Relaxed structures: ZnHg4Se2Te3

In ZnHg4Se2Te3, every Hg atom was replaced by Mg or Pb. Each began in the structure of ZnHg4Se2Te3, and the atoms and the lattice relaxed within its symmetry.

ZnHg4Se2Te3 (C2/m), unstable to distortion according to a learned potential, relaxed in r2SCAN (VASP):
{"group": "C2/m", "cell": {"a": 13.811, "b": 4.165, "c": 10.271, "beta": 119.17}, "sites": [["Hg", "4i", 0.0961, 0, 0.3869], ["Hg", "4i", 0.1943, 0.5, 0.8188], ["Se", "4i", 0.101, 0, 0.919], ["Te", "2d", 0, 0.5, 0.5], ["Te", "4i", 0.1845, 0.5, 0.2751], ["Zn", "2b", 0, 0.5, 0]]}

ZnMg4Se2Te3 (C2/m), unstable to distortion according to a learned potential, relaxed in PBEsol (VASP):
{"group": "C2/m", "cell": {"a": 13.442, "b": 4.075, "c": 9.938, "beta": 120.79}, "sites": [["Mg", "4i", 0.0882, 0, 0.3779], ["Mg", "4i", 0.1957, 0.5, 0.8239], ["Se", "4i", 0.1031, 0, 0.9036], ["Te", "2d", 0, 0.5, 0.5], ["Te", "4i", 0.1912, 0.5, 0.2809], ["Zn", "2b", 0, 0.5, 0]]}

ZnPb4Se2Te3 (C2/m), held on the lattice of ZnHg4Se2Te3, relaxed in r2SCAN (VASP):
{"group": "C2/m", "cell": {"a": 13.812, "b": 4.166, "c": 10.271, "beta": 119.18}, "sites": [["Pb", "4i", 0.1094, 0, 0.3972], ["Pb", "4i", 0.1878, 0.5, 0.8289], ["Se", "4i", 0.0725, 0, 0.9064], ["Te", "2d", 0, 0.5, 0.5], ["Te", "4i", 0.1971, 0.5, 0.2632], ["Zn", "2b", 0, 0.5, 0]]}

ZnPb4Se2Te3 (C2/m), held on the lattice of ZnHg4Se2Te3, relaxed in PBEsol (VASP):
{"group": "C2/m", "cell": {"a": 13.613, "b": 4.108, "c": 10.137, "beta": 119.49}, "sites": [["Pb", "4i", 0.1114, 0, 0.399], ["Pb", "4i", 0.187, 0.5, 0.832], ["Se", "4i", 0.0707, 0, 0.9078], ["Te", "2d", 0, 0.5, 0.5], ["Te", "4i", 0.1988, 0.5, 0.2625], ["Zn", "2b", 0, 0.5, 0]]}
